Relaxed structures: Cu3NbSe4

In Cu3NbSe4, every Nb atom was replaced by V or Sb. Each began in the structure of Cu3NbSe4, and the atoms and the lattice relaxed within its symmetry.

Cu3NbSe4 (P-43m), relaxed in PW91 (Quantum ESPRESSO):
{"group": "P-43m", "cell": {"a": 5.7}, "sites": [["Cu", "3d", 0, 0, 0.5], ["Nb", "1a", 0, 0, 0], ["Se", "4e", 0.2493, 0.2493, 0.2493]]}

Cu3NbSe4 (P-43m), relaxed in PBE (CP2K):
{"group": "P-43m", "cell": {"a": 5.753}, "sites": [["Cu", "3d", 0, 0, 0.5], ["Nb", "1a", 0, 0, 0], ["Se", "4e", 0.2477, 0.2477, 0.2477]]}

Cu3VSe4 (P-43m), relaxed in PBEsol (GPAW):
{"group": "P-43m", "cell": {"a": 5.526}, "sites": [["Cu", "3d", 0, 0, 0.5], ["Se", "4e", 0.246, 0.246, 0.246], ["V", "1a", 0, 0, 0]]}

Cu3VSe4 (P-43m), relaxed in PW91 (Quantum ESPRESSO):
{"group": "P-43m", "cell": {"a": 5.62}, "sites": [["Cu", "3d", 0, 0, 0.5], ["Se", "4e", 0.243, 0.243, 0.243], ["V", "1a", 0, 0, 0]]}

Cu3VSe4 (P-43m), relaxed in PBE (CP2K):
{"group": "P-43m", "cell": {"a": 5.678}, "sites": [["Cu", "3d", 0, 0, 0.5], ["Se", "4e", 0.2414, 0.2414, 0.2414], ["V", "1a", 0, 0, 0]]}

Cu3SbSe4 (P-43m), relaxed in PBEsol (GPAW):
{"group": "P-43m", "cell": {"a": 5.422}, "sites": [["Cu", "3d", 0, 0, 0.5], ["Sb", "1a", 0, 0, 0], ["Se", "4e", 0.2916, 0.2916, 0.2916]]}

Cu3VSe4 (P-43m), held on the lattice of Cu3NbSe4, relaxed in PBEsol (GPAW):
{"group": "P-43m", "cell": {"a": 5.6}, "sites": [["Cu", "3d", 0, 0, 0.5], ["Se", "4e", 0.2423, 0.2423, 0.2423], ["V", "1a", 0, 0, 0]]}
